PdCo2IrSi8 (P2/m)

This crystal was built from RuCo3Si8 (Cmmm; itself made from CoSi2 by substitution) by replacing Ru by Pd, then replacing 33.3% of the Co by Ir in an ordered pattern.

Method
The geometry is from LDA (420 eV cutoff) under symmetry constraints. Values from the machine-learned potential MACE-MPA-0 follow a separate relaxation.

Computing times, on virtual CPUs of a shared Intel Xeon (Granite Rapids) server
Method | k-points | One run
LDA | 5×5×9 | 95 s on 1 CPU
r2SCAN+rVV10 | 5×5×9 | 1.7 min on 1 CPU
MACE-MPA-0 | n/a | under 1 s on 1 CPU
One run is the wall time to compute the 12-atom cell from scratch, at fixed geometry with those k-points, plus any analysis of its bands, orbitals and charges, which differs between methods.

The density of states is a broadened average over interpolated bands, and can be 20% or more from the value at the Fermi level itself. The properties listed below are for a state with no moment on Co. The k-mesh alone can make changes of about 3% in the density of states, so its trend here is hardly resolved.

Structure
{"space_group": "P2/m (No. 10)", "abc_angstrom": [6.618, 3.822, 6.842], "angles": [90, 108.78, 90], "sites": [["Si", "2m", 0.3718, 0, 0.6138], ["Si", "2m", 0.1174, 0, 0.8462], ["Si", "2n", 0.1309, 0.5, 0.3897], ["Si", "2n", 0.3878, 0.5, 0.1543], ["Ir", "1d", 0.5, 0, 0], ["Co", "1c", 0, 0, 0.5], ["Co", "1h", 0.5, 0.5, 0.5], ["Pd", "1b", 0, 0.5, 0]]}

Properties
Property | Method and value
Formation energy (eV/atom) | LDA gives −0.527, MACE-MPA-0 gives −0.411
Volume per atom (Å³) | LDA gives 13.65, MACE-MPA-0 gives 14.34
Bulk modulus (GPa) | MACE-MPA-0 gives 172
Density of states within 0.4 eV of E_F (states/eV per atom) | LDA gives 0.27

It has no band gap in LDA.

Stability
At 0 K, MACE-MPA-0 finds no imaginary vibration in a supercell of 48 atoms. Its LDA energy of mixing from PdCo3Si8 and PdIr3Si8 in the Cmmm structure is +13 meV/atom.